Computed properties of Mg2CdGeS4 (Cm)

This crystal was built from Mg2SnGeO4 (Cm; itself made from SnO by substitution) by replacing Sn by Cd, then replacing O by S.

Method
The geometry is from rev-vdW-DF2 (VASP, 520 eV cutoff) under symmetry constraints.

Computing times, on virtual CPUs of a shared Intel Xeon server
Method | k-points | One run
rev-vdW-DF2 (VASP) | 11×11×3 | 2.8 min on 2 CPUs
r2SCAN (VASP) | 11×11×3 | 11 min on 1 CPU
One run is the wall time to compute the 8-atom cell from scratch, at fixed geometry with those k-points, plus any analysis of its bands, orbitals and charges, which differs between methods.

An atom moved by 0.8 Å as the cell relaxed, so its bonds may not be those that it was built with. The cell's proportions changed by 60% as it relaxed. The formation energy's elemental references include the S8 molecule. The density of states is a broadened average over interpolated bands, and can be 20% or more from the value at the Fermi level itself.

Structure
data_Mg2CdGeS4
_symmetry_space_group_name_H-M 'Cm'
_symmetry_Int_Tables_number 8
_cell_length_a 5.335
_cell_length_b 5.329
_cell_length_c 10.713
_cell_angle_alpha 90
_cell_angle_beta 90.11
_cell_angle_gamma 90
loop_
_atom_site_label
_atom_site_fract_x
_atom_site_fract_y
_atom_site_fract_z
S1 0.6497 0 0.979
S2 0.6344 0 0.5004
S3 0.1336 0 0.2523
S4 0.1376 0 0.7398
Mg1 0.1339 0 0.4919
Mg2 0.6363 0 0.7363
Ge1 0.1255 0 0.9797
Cd1 0.6321 0 0.2375

Properties
Property | rev-vdW-DF2
Formation energy (eV/atom) | −1.034
Volume per atom (Å³) | 19.03
Density of states at E_F (states/eV per atom) | 0.02

It has no band gap in rev-vdW-DF2, and the states at the Fermi level are mainly S p and Ge s.